Crystal record: ZnNiTe2 (P-3m1)

ZnNiTe2 was built from MnNiTe2 (P-3m1) by replacing Mn by Zn.

How was it computed?
VASP relaxed the cell in PBEsol, with PBE PAW potentials (Ni, Zn, Te), a 500 eV cutoff, Gaussian smearing of 0.1 eV. A copy was also relaxed with the machine-learned potential SevenNet-0.

Computing times, on virtual CPUs of a shared server
Method | k-points | One run
PBEsol (VASP) | 10×10×7 | 51 s on 1 CPU
r2SCAN (VASP) | 10×10×7 | 6.2 min on 1 CPU
SevenNet-0 | n/a | under 1 s on 1 CPU
One run is the wall time to compute the 4-atom cell from scratch, at fixed geometry with those k-points, plus any analysis of its bands, orbitals and charges, which differs between methods.

The density of states is a broadened average over interpolated bands, and can be 20% or more from the value at the Fermi level itself. The properties listed below are for a state with no moment on Ni. The Fermi velocity is from interpolated bands, which at times puts it 10 to 20% too low.

Where are the atoms?
data_ZnNiTe2
_symmetry_space_group_name_H-M 'P-3m1'
_symmetry_Int_Tables_number 164
_cell_length_a 4.219
_cell_length_b 4.219
_cell_length_c 5.21
_cell_angle_alpha 90
_cell_angle_beta 90
_cell_angle_gamma 120
loop_
_atom_site_label
_atom_site_fract_x
_atom_site_fract_y
_atom_site_fract_z
Zn1 0 0 0.5
Ni1 0 0 0
Te1 0.6667 0.3333 0.2271

What is known of its stability?
At 0 K, PBEsol finds no imaginary vibration at the zone centre, though SevenNet-0 finds almost no stiffness against one strain.

What does the calculation predict?
Formation energy (eV/atom): PBEsol gives −0.118, SevenNet-0 gives −0.188
Volume per atom (Å³): PBEsol gives 20.08, SevenNet-0 gives 20.76
Density of states at E_F (states/eV per atom): PBEsol gives 0.58
Highest phonon at Γ (cm⁻¹): PBEsol gives 180, SevenNet-0 gives 176
Mean Fermi velocity (10⁵ m/s): PBEsol gives 6.1

It has no band gap in PBEsol, and the states at the Fermi level are mainly Ni d and Te p. Local-orbital PBE in the program CP2K has no result, as it didn't converge within the allowed steps.